Relaxed structures: Mg2IrAl3

One point defect at a time was put into Mg2IrAl3: Al-on-Mg antisite; Ir-on-Al antisite. The perfect cell has 36 atoms. Its lattice was held, and the atoms relaxed.

Mg2IrAl3 (P63/mmc), relaxed in PBEsol:
{"group": "P6_3/mmc", "cell": {"a": 5.226, "c": 8.417}, "sites": [["Al", "6h", 0.165, 0.3299, 0.75], ["Ir", "2a", 0, 0, 0], ["Mg", "4f", "1/3", "2/3", 0.0564]]}

A neutral Al-on-Mg antisite in Mg2IrAl3 (P63/mmc), 36-atom cell, relaxed in r2SCAN:
{"group": "P31m", "cell": {"a": 9.05, "c": 8.436}, "sites": [["Al", "1a", 0, 0, 0.0579], ["Al", "3c", 0, 0.5036, 0.246], ["Al", "3c", 0, 0.8328, 0.7455], ["Al", "6d", 0.1648, 0.6679, 0.7521], ["Al", "6d", 0.1652, 0.833, 0.252], ["Ir", "3c", 0, 0.6644, 0.4993], ["Ir", "3c", 0, 0.6805, 0.0004], ["Mg", "1a", 0, 0, 0.4397], ["Mg", "2b", "1/3", "2/3", 0.0572], ["Mg", "2b", "1/3", "2/3", 0.4436], ["Mg", "3c", 0, 0.3282, 0.9438], ["Mg", "3c", 0, 0.3354, 0.557]]}

A neutral Al-on-Mg antisite in Mg2IrAl3 (P63/mmc), 36-atom cell, relaxed in PBEsol:
{"group": "P31m", "cell": {"a": 9.051, "c": 8.417}, "sites": [["Al", "1a", 0, 0, 0.9422], ["Al", "3c", 0, 0.5033, 0.7547], ["Al", "3c", 0, 0.8332, 0.2554], ["Al", "6d", 0.1651, 0.6679, 0.2474], ["Al", "6d", 0.1657, 0.8333, 0.7476], ["Ir", "3c", 0, 0.6635, 0.5007], ["Ir", "3c", 0, 0.6816, 0.9996], ["Mg", "1a", 0, 0, 0.561], ["Mg", "2b", "1/3", "2/3", 0.5564], ["Mg", "2b", "1/3", "2/3", 0.9423], ["Mg", "3c", 0, 0.3277, 0.0567], ["Mg", "3c", 0, 0.3358, 0.4427]]}

A neutral Ir-on-Al antisite in Mg2IrAl3 (P63/mmc), 36-atom cell, relaxed in r2SCAN:
{"group": "Amm2", "cell": {"a": 8.436, "b": 15.675, "c": 9.05}, "sites": [["Al", "2a", 0, 0, 0.838], ["Al", "4d", 0, 0.0828, 0.5895], ["Al", "4d", 0, 0.0839, 0.0908], ["Al", "4d", 0, 0.1673, 0.3342], ["Al", "4d", 0, 0.2488, 0.0846], ["Al", "4e", 0.5, 0.0812, 0.732], ["Al", "4e", 0.5, 0.086, 0.2557], ["Al", "4e", 0.5, 0.163, 0], ["Al", "4e", 0.5, 0.2485, 0.7431], ["Ir", "2b", 0.5, 0, 0.4773], ["Ir", "4c", 0.2411, 0, 0.6793], ["Ir", "8f", 0.2507, 0.1679, 0.166], ["Mg", "4c", 0.2005, 0, 0.3395], ["Mg", "4c", 0.3055, 0, 0.9948], ["Mg", "8f", 0.1953, 0.1674, 0.8347], ["Mg", "8f", 0.3087, 0.1623, 0.4987]]}

A neutral Ir-on-Al antisite in Mg2IrAl3 (P63/mmc), 36-atom cell, relaxed in PBEsol:
{"group": "Amm2", "cell": {"a": 8.417, "b": 15.677, "c": 9.051}, "sites": [["Al", "2b", 0.5, 0, 0.4948], ["Al", "4d", 0, 0.0814, 0.6016], ["Al", "4d", 0, 0.0858, 0.0777], ["Al", "4d", 0, 0.1632, 0.3337], ["Al", "4d", 0, 0.2484, 0.5897], ["Al", "4e", 0.5, 0.083, 0.744], ["Al", "4e", 0.5, 0.0837, 0.2425], ["Al", "4e", 0.5, 0.1673, 0.9989], ["Al", "4e", 0.5, 0.2489, 0.2492], ["Ir", "2a", 0, 0, 0.8552], ["Ir", "4c", 0.2587, 0, 0.6543], ["Ir", "8f", 0.2493, 0.1679, 0.1673], ["Mg", "4c", 0.194, 0, 0.3384], ["Mg", "4c", 0.2992, 0, 0.9936], ["Mg", "8f", 0.1909, 0.162, 0.8348], ["Mg", "8f", 0.305, 0.1674, 0.4986]]}
